Relaxed structures: Cs2InP

In Cs2InP, every P atom was replaced by As or Sb. Each began in the structure of Cs2InP, and the atoms and the lattice relaxed within its symmetry.

Cs2InP (Amm2), relaxed in PBEsol (Quantum ESPRESSO):
{"group": "Amm2", "cell": {"a": 4.168, "b": 5.599, "c": 13.615}, "sites": [["Cs", "2a", 0, 0, 0.0011], ["Cs", "2b", 0.5, 0, 0.6932], ["In", "2a", 0, 0, 0.3097], ["P", "2b", 0.5, 0, 0.4245]]}

Cs2InP (Amm2), relaxed in r2SCAN (VASP):
{"group": "Amm2", "cell": {"a": 4.214, "b": 5.739, "c": 13.928}, "sites": [["Cs", "2a", 0, 0, 0.0011], ["Cs", "2b", 0.5, 0, 0.6933], ["In", "2a", 0, 0, 0.311], ["P", "2b", 0.5, 0, 0.4231]]}

Cs2InP (Amm2), relaxed in PBEsol+D3(BJ) (GPAW):
{"group": "Amm2", "cell": {"a": 4.104, "b": 5.454, "c": 13.336}, "sites": [["Cs", "2a", 0, 0, 0.0044], ["Cs", "2b", 0.5, 0, 0.6924], ["In", "2a", 0, 0, 0.3072], ["P", "2b", 0.5, 0, 0.4245]]}

Cs2InP (Amm2), relaxed in revTPSS (VASP):
{"group": "Amm2", "cell": {"a": 4.217, "b": 5.701, "c": 13.883}, "sites": [["Cs", "2a", 0, 0, 0.9999], ["Cs", "2b", 0.5, 0, 0.6948], ["In", "2a", 0, 0, 0.3102], ["P", "2b", 0.5, 0, 0.4236]]}

Cs2InP (Amm2), relaxed in SCAN+rVV10 (VASP):
{"group": "Amm2", "cell": {"a": 4.189, "b": 5.658, "c": 13.752}, "sites": [["Cs", "2a", 0, 0, 0.0026], ["Cs", "2b", 0.5, 0, 0.693], ["In", "2a", 0, 0, 0.3097], ["P", "2b", 0.5, 0, 0.4232]]}

Cs2InP (Amm2), relaxed in optB88-vdW (SIESTA):
{"group": "Amm2", "cell": {"a": 4.277, "b": 5.621, "c": 13.622}, "sites": [["Cs", "2a", 0, 0, 0.0012], ["Cs", "2b", 0.5, 0, 0.6949], ["In", "2a", 0, 0, 0.3067], ["P", "2b", 0.5, 0, 0.4257]]}

Cs2InAs (Amm2), relaxed in PBEsol (Quantum ESPRESSO):
{"group": "Amm2", "cell": {"a": 4.307, "b": 5.646, "c": 13.791}, "sites": [["As", "2b", 0.5, 0, 0.4238], ["Cs", "2a", 0, 0, 0.0015], ["Cs", "2b", 0.5, 0, 0.6977], ["In", "2a", 0, 0, 0.3055]]}

Cs2InAs (Amm2), relaxed in r2SCAN (VASP):
{"group": "Amm2", "cell": {"a": 4.348, "b": 5.784, "c": 14.088}, "sites": [["As", "2b", 0.5, 0, 0.4225], ["Cs", "2a", 0, 0, 0.0015], ["Cs", "2b", 0.5, 0, 0.6976], ["In", "2a", 0, 0, 0.307]]}

Cs2InAs (Amm2), relaxed in PBEsol+D3(BJ) (GPAW):
{"group": "Amm2", "cell": {"a": 4.232, "b": 5.495, "c": 13.494}, "sites": [["As", "2b", 0.5, 0, 0.4242], ["Cs", "2a", 0, 0, 0.0048], ["Cs", "2b", 0.5, 0, 0.6963], ["In", "2a", 0, 0, 0.3033]]}

Cs2InAs (Amm2), relaxed in SCAN+rVV10 (VASP):
{"group": "Amm2", "cell": {"a": 4.309, "b": 5.711, "c": 13.916}, "sites": [["As", "2b", 0.5, 0, 0.4222], ["Cs", "2a", 0, 0, 0.003], ["Cs", "2b", 0.5, 0, 0.6984], ["In", "2a", 0, 0, 0.3049]]}

Cs2InAs (Amm2), relaxed in PBE0-1/3 (VASP):
{"group": "Amm2", "cell": {"a": 4.307, "b": 5.793, "c": 14.123}, "sites": [["As", "2b", 0.5, 0, 0.4228], ["Cs", "2a", 0, 0, 0.0012], ["Cs", "2b", 0.5, 0, 0.6962], ["In", "2a", 0, 0, 0.3084]]}

Cs2InAs (Amm2), relaxed in optB88-vdW (SIESTA):
{"group": "Amm2", "cell": {"a": 4.409, "b": 5.665, "c": 13.787}, "sites": [["As", "2b", 0.5, 0, 0.4251], ["Cs", "2a", 0, 0, 0.0017], ["Cs", "2b", 0.5, 0, 0.6988], ["In", "2a", 0, 0, 0.303]]}

Cs2InSb (Amm2), relaxed in PBEsol (Quantum ESPRESSO):
{"group": "Amm2", "cell": {"a": 4.589, "b": 5.762, "c": 14.177}, "sites": [["Cs", "2a", 0, 0, 0.0042], ["Cs", "2b", 0.5, 0, 0.7055], ["In", "2a", 0, 0, 0.2973], ["Sb", "2b", 0.5, 0, 0.4215]]}

Cs2InSb (Amm2), relaxed in r2SCAN (VASP):
{"group": "Amm2", "cell": {"a": 4.646, "b": 5.917, "c": 14.495}, "sites": [["Cs", "2a", 0, 0, 0.004], ["Cs", "2b", 0.5, 0, 0.7058], ["In", "2a", 0, 0, 0.2985], ["Sb", "2b", 0.5, 0, 0.4202]]}

Cs2InSb (Amm2), relaxed in PBEsol+D3(BJ) (GPAW):
{"group": "Amm2", "cell": {"a": 4.505, "b": 5.593, "c": 13.894}, "sites": [["Cs", "2a", 0, 0, 0.0076], ["Cs", "2b", 0.5, 0, 0.7033], ["In", "2a", 0, 0, 0.2956], ["Sb", "2b", 0.5, 0, 0.422]]}

Cs2InSb (Amm2), relaxed in revTPSS (VASP):
{"group": "Amm2", "cell": {"a": 4.632, "b": 5.875, "c": 14.482}, "sites": [["Cs", "2a", 0, 0, 0.003], ["Cs", "2b", 0.5, 0, 0.7068], ["In", "2a", 0, 0, 0.2984], ["Sb", "2b", 0.5, 0, 0.4203]]}

Cs2InSb (Amm2), relaxed in SCAN+rVV10 (VASP):
{"group": "Amm2", "cell": {"a": 4.611, "b": 5.811, "c": 14.382}, "sites": [["Cs", "2a", 0, 0, 0.0043], ["Cs", "2b", 0.5, 0, 0.704], ["In", "2a", 0, 0, 0.2996], ["Sb", "2b", 0.5, 0, 0.4206]]}

Cs2InSb (Amm2), relaxed in PBE0-1/3 (VASP):
{"group": "Amm2", "cell": {"a": 4.603, "b": 5.925, "c": 14.505}, "sites": [["Cs", "2a", 0, 0, 0.0037], ["Cs", "2b", 0.5, 0, 0.7047], ["In", "2a", 0, 0, 0.2997], ["Sb", "2b", 0.5, 0, 0.4204]]}

Cs2InSb (Amm2), relaxed in optB88-vdW (SIESTA):
{"group": "Amm2", "cell": {"a": 4.689, "b": 5.779, "c": 14.15}, "sites": [["Cs", "2a", 0, 0, 0.0042], ["Cs", "2b", 0.5, 0, 0.7062], ["In", "2a", 0, 0, 0.2948], ["Sb", "2b", 0.5, 0, 0.4234]]}
